Ge2NCl (Pmn21)

The starting structure is that of GeSe (Pnma), with Se replaced by equal parts of N and Cl in one ordered arrangement.

How was it computed?
Structure relaxed by rev-vdW-DF2 in the program Quantum ESPRESSO. Also run on that structure: the hybrid HSE06@PBE (GPAW) and LDA (VASP).

Computing times, on virtual CPUs of a shared server
Method | k-points | One run
rev-vdW-DF2 (Quantum ESPRESSO) | 8×3×6 | 2.3 min on 6 CPUs
LDA (VASP) | 8×3×6 | not given
HSE06@PBE (GPAW) | 5×2×4 | not given
One run is the wall time to compute the 8-atom cell from scratch, at fixed geometry with those k-points, plus any analysis of its bands, orbitals and charges, which differs between methods.

The HSE06@PBE k-mesh misses a band edge, which was reached by a step of 0.63 eV along the rev-vdW-DF2 bands. In rev-vdW-DF2, the conduction edge lies off the points of symmetry and was only roughly located, which at times puts the electron mass 10% or more off. In rev-vdW-DF2, the valence edge lies off the points of symmetry and was only roughly located, which at times puts the hole mass 10% or more off.

Where are the atoms?
Orthorhombic, Pmn21 (No. 31), with a = 3.362 Å, b = 10.064 Å, c = 4.210 Å
N 2a (0, 0.9135, 0.489)
Cl 2a (0, 0.3794, 0.024)
Ge 2a (0, 0.7502, 0.200), 2a (0, 0.0951, 0.287)

What does the calculation predict?
Property | Method and value
Band gap (eV) | rev-vdW-DF2 gives 0.87, HSE06@PBE gives 1.27, LDA gives 0.78
Formation energy (eV/atom) | rev-vdW-DF2 gives −0.255
Volume per atom (Å³) | rev-vdW-DF2 gives 17.80
Harmonic-mean electron mass (m_e) | rev-vdW-DF2 gives 0.413
Harmonic-mean hole mass (m_e) | rev-vdW-DF2 gives 0.79

In rev-vdW-DF2 the gap is indirect; the valence edge is mainly Ge s, N p and Cl p.